Relaxed structures: La2Ag3InAl4

In La2Ag3InAl4, one Ag atom in 12 (5-fold site) was replaced by Li, Mg or Zn. All runs used one cell of 40 atoms, in which the atoms and the lattice relaxed.

La2Ag3InAl4 (P-4m2), relaxed in HISS:
{"group": "P-4m2", "cell": {"a": 4.455, "c": 11.029}, "sites": [["Ag", "1a", 0, 0, 0], ["Ag", "2g", 0, 0.5, 0.6253], ["Al", "1c", 0.5, 0.5, 0.5], ["Al", "1d", 0, 0, 0.5], ["Al", "2g", 0, 0.5, 0.8546], ["In", "1b", 0.5, 0.5, 0], ["La", "2g", 0, 0.5, 0.256]]}

Li substituting for Ag (5-fold site) in La2Ag3InAl4 (P-4m2), 1 in 12, relaxed in r2SCAN:
40
Lattice="0 8.9053 0 -8.9062 0 0 4.4531 -4.4527 11.0205" pbc="T T T"
Ag -4.453 0.005 0.012
Ag -4.453 4.448 0.012
In -6.682 6.679 0.011
In -2.225 6.679 0.011
Al -6.685 0.005 1.599
Al -2.221 0.005 1.599
Al -6.685 4.448 1.599
Al -2.221 4.448 1.599
La -4.453 2.226 2.816
La 0 2.226 2.816
La -4.453 6.679 2.813
La 0 6.679 2.817
Ag -6.683 0.006 4.127
Ag -2.223 0.006 4.127
Ag -6.683 4.446 4.127
Ag -2.223 4.446 4.127
Al -4.453 -0.004 5.501
Al 0 0.005 5.515
Al -2.218 2.226 5.523
Al 2.218 2.226 5.523
Al 0 4.448 5.515
Al -4.453 4.456 5.501
Al -6.677 6.679 5.499
Al -2.229 6.679 5.499
Ag -4.453 -2.226 6.888
Ag 0 -2.226 6.887
Ag -4.453 2.226 6.891
Li 0 2.226 6.904
La -2.226 0.002 8.2
La 2.226 0.002 8.2
La -2.226 4.45 8.2
La 2.226 4.45 8.2
Al -4.453 -2.226 9.417
Al 0 -2.226 9.42
Al -4.453 2.226 9.426
Al 0 2.226 9.437
In -2.227 -2.226 11.013
In 2.227 -2.226 11.013
Ag -4.453 0 11.016
Ag -4.453 4.452 11.016

Li substituting for Ag (5-fold site) in La2Ag3InAl4 (P-4m2), 1 in 12, relaxed in PBEsol:
40
Lattice="0 8.8269 0 -8.8277 0 0 4.4138 -4.4135 10.8954" pbc="T T T"
Ag -4.414 0.003 0.007
Ag -4.414 4.41 0.007
In -6.62 6.62 0.007
In -2.208 6.62 0.007
Al -6.625 0.003 1.587
Al -2.202 0.003 1.587
Al -6.625 4.41 1.587
Al -2.202 4.41 1.587
La -4.414 2.207 2.788
La 0 2.207 2.782
La -4.414 6.62 2.784
La 0 6.62 2.788
Ag -6.625 0.008 4.085
Ag -2.203 0.008 4.085
Ag -6.625 4.406 4.085
Ag -2.203 4.406 4.085
Al -4.414 -0.005 5.439
Al -4.414 4.418 5.439
Al -6.616 6.62 5.437
Al -2.212 6.62 5.437
Al 0 0.019 5.459
Al -2.186 2.207 5.466
Al 2.186 2.207 5.466
Al 0 4.395 5.459
Ag -4.414 -2.207 6.809
Ag 0 -2.207 6.799
Ag -4.414 2.207 6.804
Li 0 2.207 6.829
La -2.209 0 8.105
La 2.209 0 8.105
La -2.209 4.413 8.105
La 2.209 4.413 8.105
Al -4.414 -2.207 9.307
Al 0 -2.207 9.302
Al -4.414 2.207 9.309
Al 0 2.207 9.309
In -2.205 -2.207 10.889
In 2.205 -2.207 10.889
Ag -4.414 0.002 10.892
Ag -4.414 4.411 10.892

Li substituting for Ag (5-fold site) in La2Ag3InAl4 (P-4m2), 1 in 12, relaxed in HSE06:
40
Lattice="0 8.9136 0 -8.916 0 0 4.458 -4.4568 11.025" pbc="T T T"
Ag -4.458 0.007 0.01
Ag -4.458 4.45 0.01
In -6.693 6.685 0.009
In -2.223 6.685 0.009
Al -6.692 0.004 1.609
Al -2.224 0.004 1.609
Al -6.692 4.452 1.609
Al -2.224 4.452 1.609
La -4.458 2.228 2.829
La 0 2.228 2.809
La -4.458 6.685 2.812
La 0 6.685 2.828
Ag -6.693 0.01 4.136
Ag -2.223 0.01 4.136
Ag -6.693 4.447 4.136
Ag -2.223 4.447 4.136
Al -4.458 -0.018 5.501
Al 0 0.037 5.529
Al -2.188 2.228 5.54
Al 2.188 2.228 5.54
Al 0 4.42 5.529
Al -4.458 4.474 5.501
Al -6.67 6.685 5.499
Al -2.246 6.685 5.499
Ag -4.458 -2.228 6.9
Ag 0 -2.228 6.863
Ag -4.458 2.228 6.868
Li 0 2.228 6.927
La -2.228 0.003 8.196
La 2.228 0.003 8.196
La -2.228 4.454 8.196
La 2.228 4.454 8.196
Al -4.458 -2.228 9.421
Al 0 -2.228 9.399
Al -4.458 2.228 9.406
Al 0 2.228 9.431
In -2.222 -2.228 11.015
In 2.222 -2.228 11.015
Ag -4.458 0.006 11.019
Ag -4.458 4.451 11.019

Mg substituting for Ag (5-fold site) in La2Ag3InAl4 (P-4m2), 1 in 12, relaxed in r2SCAN:
40
Lattice="0 8.9268 0 -8.9292 0 0 4.4646 -4.4634 11.0621" pbc="T T T"
Ag -4.465 0.019 0.028
Ag -4.465 4.445 0.028
In -6.727 6.695 0.033
In -2.202 6.695 0.033
Al -6.705 0.01 1.603
Al -2.224 0.01 1.603
Al -6.705 4.453 1.603
Al -2.224 4.453 1.603
La -4.465 2.232 2.793
La 0 2.232 2.844
La -4.465 6.695 2.812
La 0 6.695 2.798
Ag -6.693 -0.003 4.133
Ag -2.236 -0.003 4.133
Ag -6.693 4.466 4.133
Ag -2.236 4.466 4.133
Al 0 -0.123 5.48
Al -4.465 0.021 5.517
Al -6.58 2.232 5.484
Al -2.35 2.232 5.484
Al -4.465 4.443 5.517
Al 0 4.586 5.48
Al -2.208 6.695 5.52
Al 2.208 6.695 5.52
Ag -4.465 -2.232 6.884
Mg 0 2.232 6.929
Ag 0 -2.232 6.977
Ag -4.465 2.232 6.969
La -2.238 -0.003 8.236
La 2.238 -0.003 8.236
La -2.238 4.467 8.236
La 2.238 4.467 8.236
Al -4.465 -2.232 9.428
Al 0 -2.232 9.498
Al -4.465 2.232 9.484
Al 0 2.232 9.596
Ag -4.465 -4.45 11.052
In -2.253 -2.232 11.057
In 2.253 -2.232 11.057
Ag -4.465 -0.013 11.052

Mg substituting for Ag (5-fold site) in La2Ag3InAl4 (P-4m2), 1 in 12, relaxed in PBEsol:
40
Lattice="0 8.8465 0 -8.8506 0 0 4.4253 -4.4233 10.9464" pbc="T T T"
Ag -4.425 0.028 0.03
Ag -4.425 4.395 0.03
In -6.684 6.635 0.034
In -2.167 6.635 0.034
Al -6.647 0.011 1.592
Al -2.204 0.011 1.592
Al -6.647 4.412 1.592
Al -2.204 4.412 1.592
La -4.425 2.212 2.769
La 0 2.212 2.805
La -4.425 6.635 2.779
La 0 6.635 2.777
Ag -6.634 -0.004 4.091
Ag -2.217 -0.004 4.091
Ag -6.634 4.427 4.091
Ag -2.217 4.427 4.091
Al 0 -0.097 5.421
Al -6.546 2.212 5.424
Al -2.304 2.212 5.424
Al 0 4.52 5.421
Al -4.425 0.01 5.459
Al -4.425 4.413 5.459
Al -2.199 6.635 5.463
Al 2.199 6.635 5.463
Ag -4.425 -2.212 6.819
Ag 0 -2.212 6.884
Ag -4.425 2.212 6.872
Mg 0 2.212 6.895
La -2.22 -0.006 8.149
La 2.22 -0.006 8.149
La -2.22 4.429 8.149
La 2.22 4.429 8.149
Al -4.425 -2.212 9.33
Al 0 -2.212 9.379
Al -4.425 2.212 9.361
Al 0 2.212 9.52
Ag -4.425 -4.415 10.935
In -2.229 -2.212 10.939
In 2.229 -2.212 10.939
Ag -4.425 -0.009 10.935

Mg substituting for Ag (5-fold site) in La2Ag3InAl4 (P-4m2), 1 in 12, relaxed in HSE06:
40
Lattice="0 8.9369 0 -8.9398 0 0 4.4699 -4.4685 11.0695" pbc="T T T"
Ag -4.47 0.022 0.027
Ag -4.47 4.446 0.027
In -6.742 6.703 0.034
In -2.198 6.703 0.034
Al -6.712 0.01 1.614
Al -2.227 0.01 1.614
Al -6.712 4.458 1.614
Al -2.227 4.458 1.614
La -4.47 2.234 2.807
La 0 2.234 2.84
La -4.47 6.703 2.816
La 0 6.703 2.812
Ag -6.702 -0.001 4.142
Ag -2.238 -0.001 4.142
Ag -6.702 4.47 4.142
Ag -2.238 4.47 4.142
Al 0 -0.105 5.486
Al -4.47 0.017 5.519
Al -6.605 2.234 5.492
Al -2.335 2.234 5.492
Al -4.47 4.452 5.519
Al 0 4.574 5.486
Al -2.215 6.703 5.522
Al 2.215 6.703 5.522
Ag -4.47 -2.234 6.887
Ag 0 -2.234 6.966
Ag -4.47 2.234 6.958
Mg 0 2.234 6.951
La -2.239 -0.002 8.235
La 2.239 -0.002 8.235
La -2.239 4.471 8.235
La 2.239 4.471 8.235
Al -4.47 -2.234 9.427
Al 0 -2.234 9.486
Al -4.47 2.234 9.473
Al 0 2.234 9.606
Ag -4.47 -4.457 11.058
In -2.252 -2.234 11.062
In 2.252 -2.234 11.062
Ag -4.47 -0.011 11.058

Zn substituting for Ag (5-fold site) in La2Ag3InAl4 (P-4m2), 1 in 12, relaxed in r2SCAN:
40
Lattice="0 8.8902 0 -8.8995 0 0 4.4497 -4.4451 10.9962" pbc="T T T"
In -6.702 6.668 0.001
In -2.198 6.668 0.001
Al -6.674 0.001 1.595
Al -2.225 0.001 1.595
Al -6.674 4.444 1.595
Al -2.225 4.444 1.595
La -4.45 2.223 2.833
La 0 2.223 2.762
La -4.45 6.668 2.804
La 0 6.668 2.835
Ag -6.685 0.011 4.127
Ag -2.215 0.011 4.127
Ag -6.685 4.434 4.127
Ag -2.215 4.434 4.127
Al -6.632 -2.223 5.498
Al -2.268 -2.223 5.498
Al -4.45 -0.044 5.492
Al 0 0.081 5.521
Al -2.141 2.223 5.525
Al 2.141 2.223 5.525
Al 0 4.364 5.521
Al -4.45 4.489 5.492
Ag 0 -2.223 6.817
Ag -4.45 2.223 6.815
Ag -4.45 -2.223 6.916
Zn 0 2.223 6.987
La -2.211 0.016 8.163
La 2.211 0.016 8.163
La -2.211 4.43 8.163
La 2.211 4.43 8.163
Al -4.45 -2.223 9.425
Al 0 -2.223 9.362
Al -4.45 2.223 9.361
Al 0 2.223 9.456
Ag 0 -4.427 10.993
In -2.205 -2.223 10.986
In 2.205 -2.223 10.986
Ag -4.45 0.017 10.987
Ag 0 -0.018 10.993
Ag -4.45 4.428 10.987

Zn substituting for Ag (5-fold site) in La2Ag3InAl4 (P-4m2), 1 in 12, relaxed in PBEsol:
40
Lattice="0 8.8147 0 -8.8243 0 0 4.4122 -4.4073 10.8741" pbc="T T T"
In -6.649 6.611 0.002
In -2.175 6.611 0.002
Al -6.618 0.001 1.583
Al -2.206 0.001 1.583
Al -6.618 4.406 1.583
Al -2.206 4.406 1.583
La 0 2.204 2.734
La -4.412 2.204 2.803
La -4.412 6.611 2.771
La 0 6.611 2.805
Ag -6.629 0.011 4.084
Ag -2.195 0.011 4.084
Ag -6.629 4.396 4.084
Ag -2.195 4.396 4.084
Al -4.412 -0.037 5.429
Al -4.412 4.445 5.429
Al -6.582 6.611 5.435
Al -2.242 6.611 5.435
Al 0 0.073 5.461
Al -2.13 2.204 5.465
Al 2.13 2.204 5.465
Al 0 4.334 5.461
Ag 0 -2.204 6.74
Ag -4.412 2.204 6.738
Ag -4.412 -2.204 6.831
Zn 0 2.204 6.908
La -2.192 0.016 8.071
La 2.192 0.016 8.071
La -2.192 4.392 8.071
La 2.192 4.392 8.071
Al -4.412 2.204 9.248
Al -4.412 -2.204 9.313
Al 0 -2.204 9.25
Al 0 2.204 9.351
Ag 0 -4.389 10.872
In -2.185 -2.204 10.863
In 2.186 -2.204 10.863
Ag -4.412 0.016 10.865
Ag 0 -0.019 10.872
Ag -4.412 4.392 10.865

Zn substituting for Ag (5-fold site) in La2Ag3InAl4 (P-4m2), 1 in 12, relaxed in HISS:
40
Lattice="0 8.8959 0 -8.9049 0 0 4.4525 -4.4479 11.0052" pbc="T T T"
In -6.712 6.672 0.003
In -2.193 6.672 0.003
Al -6.679 0.001 1.6
Al -2.226 0.001 1.6
Al -6.679 4.447 1.6
Al -2.226 4.447 1.6
La -4.452 2.224 2.835
La 0 2.224 2.766
La -4.452 6.672 2.807
La 0 6.672 2.836
Ag -6.689 0.011 4.132
Ag -2.216 0.011 4.132
Ag -6.689 4.437 4.132
Ag -2.216 4.437 4.132
Al -6.627 -2.224 5.503
Al -2.278 -2.224 5.503
Al -4.452 -0.053 5.495
Al 0 0.087 5.524
Al -2.136 2.224 5.53
Al 2.136 2.224 5.53
Al 0 4.361 5.524
Al -4.452 4.501 5.495
Ag 0 -2.224 6.81
Ag -4.452 2.224 6.807
Ag -4.452 -2.224 6.929
Zn 0 2.224 7.009
La -2.211 0.017 8.167
La 2.211 0.017 8.167
La -2.211 4.431 8.167
La 2.211 4.431 8.167
Al -4.452 -2.224 9.432
Al 0 -2.224 9.359
Al -4.452 2.224 9.356
Al 0 2.224 9.479
Ag 0 -4.424 11.003
In -2.205 -2.224 10.994
In 2.205 -2.224 10.994
Ag -4.452 0.02 10.994
Ag 0 -0.024 11.003
Ag -4.452 4.428 10.994

Zn substituting for Ag (5-fold site) in La2Ag3InAl4 (P-4m2), 1 in 12, relaxed in HSE06:
40
Lattice="0 8.9045 0 -8.9139 0 0 4.457 -4.4522 11.0055" pbc="T T T"
Ag -4.457 0.023 0
Ag -4.457 4.429 0
In -6.719 6.678 0.004
In -2.195 6.678 0.004
Al -6.686 0.002 1.606
Al -2.228 0.002 1.606
Al -6.686 4.45 1.606
Al -2.228 4.45 1.606
La -4.457 2.226 2.835
La 0 2.226 2.772
La -4.457 6.678 2.809
La 0 6.678 2.837
Ag -6.695 0.011 4.135
Ag -2.218 0.011 4.135
Ag -6.695 4.442 4.135
Ag -2.218 4.442 4.135
Al -6.64 -2.226 5.502
Al -2.274 -2.226 5.502
Al -4.457 -0.046 5.495
Al 0 0.077 5.522
Al -2.147 2.226 5.527
Al 2.147 2.226 5.527
Al 0 4.375 5.522
Al -4.457 4.499 5.495
Ag 0 -2.226 6.814
Ag -4.457 2.226 6.811
Ag -4.457 -2.226 6.918
Zn 0 2.226 7.001
La -2.214 0.016 8.165
La 2.214 0.016 8.165
La -2.214 4.436 8.165
La 2.214 4.436 8.165
Al -4.457 -2.226 9.422
Al 0 -2.226 9.358
Al -4.457 2.226 9.355
Al 0 2.226 9.476
In -2.209 -2.226 10.994
In 2.209 -2.226 10.994
Ag -4.457 0.017 10.995
Ag -4.457 4.435 10.995
